Computed properties of ScNbN2O (I4mm)

ScNbN2O was built from InNbN2O (Cc; itself made from Ge2N2O by substitution) by replacing In by Sc.

Method
PBE: plane-wave DFT (VASP), gave the structure
HSE06: hybrid DFT (VASP), at the PBE geometry
MACE-MPA-0: machine-learned potential, relaxed for itself

Computing times, on virtual CPUs of a shared server
Method | k-points | One run
PBE (VASP) | 5×5×5 | 3.5 min on 1 CPU
HSE06 (VASP) | 3×3×3 | 6.4 min on 6 CPUs
MACE-MPA-0 | n/a | under 1 s on 1 CPU
One run is the wall time to compute the 10-atom cell from scratch, at fixed geometry with those k-points, plus any analysis of its bands, orbitals and charges, which differs between methods.

An atom moved by 1.0 Å as the cell relaxed, so its bonds may not be those that it was built with. The HSE06 k-mesh misses a band edge, which was reached by a step of 0.15 eV along the PBE bands.

Structure
data_ScNbN2O
_symmetry_space_group_name_H-M 'I4mm'
_symmetry_Int_Tables_number 107
_cell_length_a 3.918
_cell_length_b 3.918
_cell_length_c 10.722
_cell_angle_alpha 90
_cell_angle_beta 90
_cell_angle_gamma 90
loop_
_atom_site_label
_atom_site_fract_x
_atom_site_fract_y
_atom_site_fract_z
N1 0 0.5 0.3989
O1 0 0 0.6663
Nb1 0 0 0.8366
Sc1 0 0 0.4773

Sc has 4 N at 2.13 and 1 O at 2.03 Å; Nb has 4 N at 2.07 and 1 O at 1.83 Å.

Stability
At 0 K, MACE-MPA-0 finds no imaginary vibration in a supercell of 80 atoms.

Properties
Band gap (eV): PBE gives 0.78, HSE06 gives 1.63
Formation energy (eV/atom): PBE gives −1.879, MACE-MPA-0 gives −1.842
Volume per atom (Å³): PBE gives 16.46, MACE-MPA-0 gives 16.65
Bulk modulus (GPa): MACE-MPA-0 gives 137

In PBE the valence edge is mainly N p; the conduction edge is mainly Nb d.